Computed properties of AgAuBr2 (R-3m)

The starting structure is that of AgBr (Fm-3m), with half of the Ag replaced by Au in one ordered arrangement.

Structure relaxed by r2SCAN in the program VASP. Relaxed separately: PBEsol (VASP) and the machine-learned potential PET-OMat-S.

Computing times, on virtual CPUs of a shared Intel Xeon server
Method | k-points | One run
r2SCAN (VASP) | 10×10×10 | not given
r2SCAN (GPAW) | 10×10×10 | 6.2 min on 8 CPUs
PBEsol (VASP) | 10×10×10 | not given
SCAN (VASP) | 10×10×10 | not given
PET-OMat-S | n/a | under 1 s on 1 CPU
One run is the wall time to compute the 4-atom cell from scratch, at fixed geometry with those k-points, plus any analysis of its bands, orbitals and charges, which differs between methods.

A machine-learned potential finds that this structure, once disturbed, distorts and gains at least 188 meV per atom. The formation energy's elemental references include the Br2 molecule.

The crystal is trigonal (R-3m). Its primitive cell in JSON:
{"lattice_angstrom": [[-4.1084, 0.0, 0.0], [2.0542, -3.558, 0.0], [2.0542, 1.186, 6.5794]], "species": ["Br", "Br", "Ag", "Au"], "fractional": [[0.5006, 0.7503, 0.2509], [0.4994, 0.2497, 0.7491], [0.0, 0.0, 0.0], [0.0, 0.5, 0.5]]}

Ag has 6 Br at 2.89 Å; Au has 6 Br at 2.88 Å.

At 0 K, PET-OMat-S finds it unstable, with imaginary vibration at the zone centre (down to 60i cm⁻¹).

Method | Band gap (eV) | Formation energy (eV/atom) | Volume per atom (Å³)
r2SCAN | 0.08 | −0.213 | 24.04
PBEsol | 0.00 | −0.104 | 22.72
PET-OMat-S | n/a | −0.155 | 24.64

The r2SCAN gap is so narrow that the bands may be crossed or inverted.